Relaxed structures: Fe

Biaxial strain was applied to pure Fe in the (10-10) plane. Positive strain is tensile. The atoms and the rest of the lattice relaxed, so that the only stress is the imposed one.

Fe (P63/mmc), +0.75% biaxial strain in the (10-10) plane, relaxed in PBE (VASP) (doubtful):
{"group": "Cmcm", "cell": {"a": 2.477, "b": 4.239, "c": 3.914}, "sites": [["Fe", "4c", 0, 0.3328, 0.75]]}

Fe (P63/mmc), +1.5% biaxial strain in the (10-10) plane, relaxed in PBE (VASP) (doubtful):
{"group": "Cmcm", "cell": {"a": 2.495, "b": 4.221, "c": 3.943}, "sites": [["Fe", "4c", 0, 0.3322, 0.75]]}

Fe (P63/mmc), +2.25% biaxial strain in the (10-10) plane, relaxed in PBE (VASP) (doubtful):
{"group": "Cmcm", "cell": {"a": 2.514, "b": 4.204, "c": 3.973}, "sites": [["Fe", "4c", 0, 0.3317, 0.75]]}

Fe (P63/mmc), +2.25% biaxial strain in the (10-10) plane, relaxed in r2SCAN (VASP) (doubtful):
{"group": "Cmcm", "cell": {"a": 2.49, "b": 4.162, "c": 3.931}, "sites": [["Fe", "4c", 0, 0.3315, 0.75]]}

Fe (P63/mmc), +2.25% biaxial strain in the (10-10) plane, other dimensions held, relaxed in PBE (VASP) (doubtful):
{"group": "Cmcm", "cell": {"a": 2.514, "b": 4.258, "c": 3.973}, "sites": [["Fe", "4c", 0, 0.3323, 0.75]]}
